Au2CdSnS3Te (Cm)

This crystal was derived from Ag2CdSnS3Te (Cm) by replacing Ag by Au.

How was it computed?
The geometry is from r2SCAN (our DFT code, 500 eV cutoff) under symmetry constraints. Single-point runs followed with mTASK (VASP). Values from PBEsol (our DFT code) and the machine-learned potential PET-MAD-S 1.6 follow a separate relaxation.

Computing times, on virtual CPUs of a shared AMD EPYC server
Method | k-points | One run
r2SCAN (our DFT code) | 7×7×6 | 4.3 min on 1 CPU
PBEsol (our DFT code) | 7×7×6 | 2.6 min on 1 CPU
r2SCAN+SOC (our DFT code) | 7×7×6 | 5.9 min on 4 CPUs
mTASK (VASP) | 7×7×6 | not given
HSE06 (VASP) | 6×6×6 | not given
PET-MAD-S 1.6 | n/a | under 1 s on 1 CPU
One run is the wall time to compute the 8-atom cell from scratch, at fixed geometry with those k-points, plus any analysis of its bands, orbitals and charges, which differs between methods. HSE06 (VASP) takes its exact exchange from every second k-point along each axis.

Spin-orbit coupling is left out of the properties listed below, though the crystal holds Te. The formation energy's elemental references include the S8 molecule. mTASK is a more strongly nonlocal form of the meta-GGA TASK, made for the gaps of low-dimensional materials. The density of states is a broadened average over interpolated bands, and can be 20% or more from the value at the Fermi level itself.

What does the calculation predict?
Property | r2SCAN | PBEsol | PET-MAD-S 1.6 | mTASK
Band gap (eV) | 0.00 | 0.00 | n/a | 0.49
Formation energy (eV/atom) | −0.273 | −0.184 | −0.287 | n/a
Volume per atom (Å³) | 26.59 | 25.18 | 26.15 | n/a
Bulk modulus (GPa) | n/a | n/a | 32 | n/a
Density of states at E_F (states/eV per atom) | 0.04 | 0.09 | n/a | n/a
Highest phonon at Γ (cm⁻¹) | 345 | 328 | 340 | n/a

It has no band gap in r2SCAN, and the states at the Fermi level are mainly Te p, S p and Au d.

What is known of its stability?
At 0 K, r2SCAN finds a vibration that is very soft or unstable.

Where are the atoms?
Monoclinic, Cm (No. 8), with a = 8.624 Å, b = 8.226 Å, c = 7.355 Å, β = 125.4°
S 2a (0.872, 0, 0.694), 4b (0.366, 0.240, 0.240)
Au 4b (0.416, 0.312, 0.970)
Cd 2a (0.034, 0, 0.466)
Sn 2a (0.521, 0, 0.476)
Te 2a (0.427, 0, 0.776)